Crystal record: LaZrTaO6 (P42nm)

LaZrTaO6 was derived from ScZrTaO6 (P42nm) by replacing Sc by La.

The geometry is from r2SCAN (our DFT code, 500 eV cutoff) under symmetry constraints. Single-point runs followed with the hybrid HSE06 (our DFT code). Values from PBEsol (our DFT code) follow a separate relaxation.

Computing times, on virtual CPUs of a shared Intel Xeon server
Method | k-points | One run
r2SCAN (our DFT code) | 5×5×3 | 1.9 min on 1 CPU
PBEsol (our DFT code) | 5×5×3 | 74 s on 1 CPU
r2SCAN+rVV10 (our DFT code) | 5×5×3 | 76 s on 1 CPU
ωB97X (VASP) | 3×3×1 | not given
HSE06 (our DFT code) | 3×3×1 | 67 s on 1 CPU
HSE06+BSE (VASP) | 5×5×3 | not given
One run is the wall time to compute the 18-atom cell from scratch, at fixed geometry with those k-points, plus any analysis of its bands, orbitals and charges, which differs between methods. The time of a method with +BSE in its name includes its semilocal bands and screening, but not the run whose gap it borrows.

The crystal is tetragonal (P42nm). Its primitive cell in POSCAR format:
LaZrTaO6
1.0
-4.9935 0 0
0 -4.9935 0
0 0 10.058
O La Zr Ta
12 2 2 2
Direct
0.1716 0.1716 0.5078
0.3284 0.6716 0.0078
0.8284 0.8284 0.5078
0.6716 0.3284 0.0078
0.2034 0.2034 0.805
0.2966 0.7034 0.305
0.7966 0.7966 0.805
0.7034 0.2966 0.305
0.2181 0.2181 0.1891
0.2819 0.7181 0.6891
0.7819 0.7819 0.1891
0.7181 0.2819 0.6891
0 0 0.0009
0.5 0.5 0.5009
0 0 0.334
0.5 0.5 0.834
0 0 0.6684
0.5 0.5 0.1684

Property | r2SCAN | HSE06 | PBEsol
Band gap (eV) | 3.65 | 4.71 | 3.19
Formation energy (eV/atom) | −3.457 | n/a | −3.239
Volume per atom (Å³) | 13.93 | n/a | 13.76
Harmonic-mean electron mass (m_e) | 2.220 | n/a | 1.898
Harmonic-mean hole mass (m_e) | 4.19 | n/a | 4.57

In r2SCAN the gap is nearly direct; the valence edge is mainly O p; the conduction edge is mainly Ta d and Zr d. ωB97X typically makes a semiconductor's gap 4.2 eV too wide. The hybrid ωB97X in the program VASP disagrees on the band gap, giving 9.99 eV.

At 0 K, r2SCAN finds it unstable, with imaginary vibration at the zone centre (down to 42i cm⁻¹).